Relaxed structures: CdHg2ZnTe4

In CdHg2ZnTe4, every Cd atom was replaced by Be or Sn. Each began in the structure of CdHg2ZnTe4, and the atoms and the lattice relaxed within its symmetry.

CdHg2ZnTe4 (R3m), relaxed in PBEsol (VASP):
{"group": "R3m", "cell": {"a": 4.528, "c": 44.378}, "sites": [["Cd", "3a", 0, 0, 0.2527], ["Hg", "3a", 0, 0, 0.5003], ["Hg", "3a", 0, 0, 0.7479], ["Te", "3a", 0, 0, 0.0588], ["Te", "3a", 0, 0, 0.3161], ["Te", "3a", 0, 0, 0.5636], ["Te", "3a", 0, 0, 0.8111], ["Zn", "3a", 0, 0, 0.9995]]}

CdHg2ZnTe4 (R3m), relaxed in vdW-DF2 (VASP):
{"group": "R3m", "cell": {"a": 4.77, "c": 46.823}, "sites": [["Cd", "3a", 0, 0, 0.2527], ["Hg", "3a", 0, 0, 0.5008], ["Hg", "3a", 0, 0, 0.7478], ["Te", "3a", 0, 0, 0.0582], ["Te", "3a", 0, 0, 0.3157], ["Te", "3a", 0, 0, 0.5642], ["Te", "3a", 0, 0, 0.811], ["Zn", "3a", 0, 0, 0.9995]]}

CdHg2ZnTe4 (R3m), relaxed in LDA (SIESTA):
{"group": "R3m", "cell": {"a": 4.516, "c": 44.262}, "sites": [["Cd", "3a", 0, 0, 0.7472], ["Hg", "3a", 0, 0, 0.2522], ["Hg", "3a", 0, 0, 0.4993], ["Te", "3a", 0, 0, 0.1889], ["Te", "3a", 0, 0, 0.436], ["Te", "3a", 0, 0, 0.6841], ["Te", "3a", 0, 0, 0.9413], ["Zn", "3a", 0, 0, 0.001]]}

BeHg2ZnTe4 (R3m), relaxed in PBEsol (VASP):
{"group": "R3m", "cell": {"a": 4.363, "c": 43.246}, "sites": [["Be", "3a", 0, 0, 0.7474], ["Hg", "3a", 0, 0, 0.2513], ["Hg", "3a", 0, 0, 0.4937], ["Te", "3a", 0, 0, 0.1873], ["Te", "3a", 0, 0, 0.4293], ["Te", "3a", 0, 0, 0.6913], ["Te", "3a", 0, 0, 0.9446], ["Zn", "3a", 0, 0, 0.005]]}

BeHg2ZnTe4 (R3m), relaxed in vdW-DF2 (VASP):
{"group": "R3m", "cell": {"a": 4.566, "c": 45.636}, "sites": [["Be", "3a", 0, 0, 0.2538], ["Hg", "3a", 0, 0, 0.5071], ["Hg", "3a", 0, 0, 0.7486], ["Te", "3a", 0, 0, 0.0542], ["Te", "3a", 0, 0, 0.3078], ["Te", "3a", 0, 0, 0.5715], ["Te", "3a", 0, 0, 0.8125], ["Zn", "3a", 0, 0, 0.9945]]}

SnHg2ZnTe4 (R3m), unstable to distortion according to a learned potential, relaxed in PBEsol (VASP):
{"group": "R3m", "cell": {"a": 4.516, "c": 47.634}, "sites": [["Hg", "3a", 0, 0, 0.2517], ["Hg", "3a", 0, 0, 0.5052], ["Sn", "3a", 0, 0, 0.7464], ["Te", "3a", 0, 0, 0.192], ["Te", "3a", 0, 0, 0.4449], ["Te", "3a", 0, 0, 0.6766], ["Te", "3a", 0, 0, 0.9387], ["Zn", "3a", 0, 0, 0.9944]]}

SnHg2ZnTe4 (R3m), unstable to distortion according to a learned potential, relaxed in vdW-DF2 (VASP):
{"group": "R3m", "cell": {"a": 4.782, "c": 49.774}, "sites": [["Hg", "3a", 0, 0, 0.4952], ["Hg", "3a", 0, 0, 0.7478], ["Sn", "3a", 0, 0, 0.2536], ["Te", "3a", 0, 0, 0.0607], ["Te", "3a", 0, 0, 0.3224], ["Te", "3a", 0, 0, 0.5572], ["Te", "3a", 0, 0, 0.8085], ["Zn", "3a", 0, 0, 0.0047]]}

SnHg2ZnTe4 (R3m), unstable to distortion according to a learned potential, relaxed in LDA (SIESTA):
{"group": "R3m", "cell": {"a": 4.516, "c": 47.394}, "sites": [["Hg", "3a", 0, 0, 0.4953], ["Hg", "3a", 0, 0, 0.7482], ["Sn", "3a", 0, 0, 0.2539], ["Te", "3a", 0, 0, 0.0613], ["Te", "3a", 0, 0, 0.3228], ["Te", "3a", 0, 0, 0.5554], ["Te", "3a", 0, 0, 0.808], ["Zn", "3a", 0, 0, 0.0052]]}
